Relaxed structures: TaWMo4Al2

In TaWMo4Al2, one Ta atom in 4 was replaced by Zr or Hf. All runs used one cell of 32 atoms, in which the atoms and the lattice relaxed.

TaWMo4Al2 (R-3m), relaxed in HSE06:
{"group": "R-3m", "cell": {"a": 4.444, "c": 21.778}, "sites": [["Al", "6c", 0, 0, 0.2519], ["Mo", "6c", 0, 0, 0.1272], ["Mo", "6c", 0, 0, 0.3772], ["Ta", "3a", 0, 0, 0], ["W", "3b", 0, 0, 0.5]]}

TaWMo4Al2 (R-3m), relaxed in HSE12s:
{"group": "R-3m", "cell": {"a": 4.437, "c": 21.748}, "sites": [["Al", "6c", 0, 0, 0.2519], ["Mo", "6c", 0, 0, 0.1272], ["Mo", "6c", 0, 0, 0.3773], ["Ta", "3a", 0, 0, 0], ["W", "3b", 0, 0, 0.5]]}

Zr substituting for Ta in TaWMo4Al2 (R-3m), 1 in 4, relaxed in r2SCAN:
{"group": "R-3m", "cell": {"a": 8.931, "c": 21.904}, "sites": [["Al", "6c", 0, 0, 0.2517], ["Al", "18h", 0.0003, 0.5001, 0.7484], ["Mo", "6c", 0, 0, 0.129], ["Mo", "6c", 0, 0, 0.3768], ["Mo", "18h", 0.0002, 0.5001, 0.8731], ["Mo", "18h", 0.005, 0.5025, 0.3777], ["Ta", "9e", 0, 0.5, 0], ["W", "3b", 0, 0, 0.5], ["W", "9d", 0, 0.5, 0.5], ["Zr", "3a", 0, 0, 0]]}

Zr substituting for Ta in TaWMo4Al2 (R-3m), 1 in 4, relaxed in PBEsol:
{"group": "R-3m", "cell": {"a": 8.88, "c": 21.778}, "sites": [["Al", "6c", 0, 0, 0.2515], ["Al", "18h", 0.0003, 0.5002, 0.7486], ["Mo", "6c", 0, 0, 0.1286], ["Mo", "6c", 0, 0, 0.3768], ["Mo", "18h", 0, 0.5, 0.1268], ["Mo", "18h", 0.0045, 0.5023, 0.3775], ["Ta", "9e", 0, 0.5, 0], ["W", "3b", 0, 0, 0.5], ["W", "9d", 0, 0.5, 0.5], ["Zr", "3a", 0, 0, 0]]}

Zr substituting for Ta in TaWMo4Al2 (R-3m), 1 in 4, relaxed in r2SCAN+SOC:
{"group": "R-3m", "cell": {"a": 8.93, "c": 21.903}, "sites": [["Al", "6c", 0, 0, 0.2517], ["Al", "18h", 0.0003, 0.5002, 0.7483], ["Mo", "6c", 0, 0, 0.129], ["Mo", "6c", 0, 0, 0.3769], ["Mo", "18h", 0.0001, 0.5, 0.8731], ["Mo", "18h", 0.005, 0.5025, 0.3777], ["Ta", "9e", 0, 0.5, 0], ["W", "3b", 0, 0, 0.5], ["W", "9d", 0, 0.5, 0.5], ["Zr", "3a", 0, 0, 0]]}

Zr substituting for Ta in TaWMo4Al2 (R-3m), 1 in 4, relaxed in HSE06:
{"group": "R-3m", "cell": {"a": 8.901, "c": 21.833}, "sites": [["Al", "6c", 0, 0, 0.2521], ["Al", "18h", 0.0006, 0.5003, 0.748], ["Mo", "6c", 0, 0, 0.1295], ["Mo", "6c", 0, 0, 0.3768], ["Mo", "18h", 0.0006, 0.5003, 0.8729], ["Mo", "18h", 0.0053, 0.5026, 0.378], ["Ta", "9e", 0, 0.5, 0], ["W", "3b", 0, 0, 0.5], ["W", "9d", 0, 0.5, 0.5], ["Zr", "3a", 0, 0, 0]]}

Hf substituting for Ta in TaWMo4Al2 (R-3m), 1 in 4, relaxed in r2SCAN:
{"group": "R-3m", "cell": {"a": 8.928, "c": 21.893}, "sites": [["Al", "6c", 0, 0, 0.2516], ["Al", "18h", 0.0012, 0.5006, 0.7481], ["Hf", "3a", 0, 0, 0], ["Mo", "6c", 0, 0, 0.1288], ["Mo", "6c", 0, 0, 0.3769], ["Mo", "18h", 0.0002, 0.5001, 0.127], ["Mo", "18h", 0.0053, 0.5026, 0.3777], ["Ta", "9e", 0, 0.5, 0], ["W", "3b", 0, 0, 0.5], ["W", "9d", 0, 0.5, 0.5]]}

Hf substituting for Ta in TaWMo4Al2 (R-3m), 1 in 4, relaxed in PBEsol:
{"group": "R-3m", "cell": {"a": 8.878, "c": 21.768}, "sites": [["Al", "6c", 0, 0, 0.2514], ["Al", "18h", 0.0011, 0.5005, 0.7483], ["Hf", "3a", 0, 0, 0], ["Mo", "6c", 0, 0, 0.1285], ["Mo", "6c", 0, 0, 0.3769], ["Mo", "18h", 0.0003, 0.5001, 0.1268], ["Mo", "18h", 0.0048, 0.5024, 0.3775], ["Ta", "9e", 0, 0.5, 0], ["W", "3b", 0, 0, 0.5], ["W", "9d", 0, 0.5, 0.5]]}

Hf substituting for Ta in TaWMo4Al2 (R-3m), 1 in 4, relaxed in r2SCAN+SOC:
{"group": "R-3m", "cell": {"a": 8.927, "c": 21.89}, "sites": [["Al", "6c", 0, 0, 0.2516], ["Al", "18h", 0.0013, 0.5006, 0.748], ["Hf", "3a", 0, 0, 0], ["Mo", "6c", 0, 0, 0.1288], ["Mo", "6c", 0, 0, 0.377], ["Mo", "18h", 0.0003, 0.5001, 0.127], ["Mo", "18h", 0.0051, 0.5026, 0.3777], ["Ta", "9e", 0, 0.5, 0], ["W", "3b", 0, 0, 0.5], ["W", "9d", 0, 0.5, 0.5]]}

Hf substituting for Ta in TaWMo4Al2 (R-3m), 1 in 4, relaxed in HSE06:
{"group": "R-3m", "cell": {"a": 8.901, "c": 21.828}, "sites": [["Al", "6c", 0, 0, 0.252], ["Al", "18h", 0.0014, 0.5007, 0.7478], ["Hf", "3a", 0, 0, 0], ["Mo", "6c", 0, 0, 0.1295], ["Mo", "6c", 0, 0, 0.3769], ["Mo", "18h", 0.0005, 0.5002, 0.8729], ["Mo", "18h", 0.0064, 0.5032, 0.3782], ["Ta", "9e", 0, 0.5, 0], ["W", "3b", 0, 0, 0.5], ["W", "9d", 0, 0.5, 0.5]]}

Hf substituting for Ta in TaWMo4Al2 (R-3m), 1 in 4, relaxed in HSE12s:
{"group": "R-3m", "cell": {"a": 8.888, "c": 21.799}, "sites": [["Al", "6c", 0, 0, 0.2521], ["Al", "18h", 0.0013, 0.5007, 0.7477], ["Hf", "3a", 0, 0, 0], ["Mo", "6c", 0, 0, 0.1297], ["Mo", "6c", 0, 0, 0.377], ["Mo", "18h", 0.0003, 0.5002, 0.8728], ["Mo", "18h", 0.0065, 0.5032, 0.3783], ["Ta", "9e", 0, 0.5, 0], ["W", "3b", 0, 0, 0.5], ["W", "9d", 0, 0.5, 0.5]]}
